Crystal record: Hf2Zr2Ni7Ge6 (Fmmm)

This crystal was derived from Hf4Co7Ge6 (Im-3m) by replacing Co by Ni, then replacing 50% of the Hf by Zr in an ordered pattern.

We optimised the atoms and lattice with plane-wave PBE in Quantum ESPRESSO, keeping the symmetry. For comparison we relaxed it with the machine-learned potential SevenNet-l3i5.

Computing times, on virtual CPUs of a shared server
Method | k-points | One run
PBE (Quantum ESPRESSO) | 5×5×5 | 4.7 min on 16 CPUs
r2SCAN (VASP) | 5×5×5 | not given
SevenNet-l3i5 | n/a | under 1 s on 1 CPU
One run is the wall time to compute the 17-atom cell from scratch, at fixed geometry with those k-points, plus any analysis of its bands, orbitals and charges, which differs between methods.

The density of states is a broadened average over interpolated bands, and can be 20% or more from the value at the Fermi level itself. The properties listed below are for a state with no moment on Ni. The k-mesh alone can make changes of about 3% in the density of states, so its trend here is hardly resolved.

The crystal is orthorhombic (Fmmm). Its primitive cell in extended XYZ format, in Å:
17
Lattice="3.9352 -3.9539 3.9352 -4.0141 3.9539 4.0141 -3.9352 -3.9539 -3.9352" pbc="T T T"
Ni -0.09 -3.954 2.005
Ni -0.039 -1.977 3.975
Ni -2.005 -3.954 0.09
Ni -3.975 -1.977 0.039
Ni -3.924 0 2.009
Ni -2.009 0 3.924
Ni 0 0 0
Ge -0.079 0 5.445
Ge 0 -2.509 0
Ge 1.43 -3.954 3.935
Ge -3.935 -3.954 -1.43
Ge 0 -5.399 0
Ge -5.445 0 0.079
Zr -1.968 -1.977 -1.968
Zr 1.968 -1.977 1.968
Hf -2.007 1.977 2.007
Hf -2.007 -1.977 2.007

At 0 K, SevenNet-l3i5 finds no imaginary vibration at the zone centre.

Formation energy (eV/atom): PBE gives −0.597, SevenNet-l3i5 gives −0.673
Volume per atom (Å³): PBE gives 14.70, SevenNet-l3i5 gives 14.25
Bulk modulus (GPa): SevenNet-l3i5 gives 162
Density of states within 0.4 eV of E_F (states/eV per atom): PBE gives 0.75

It has no band gap in PBE.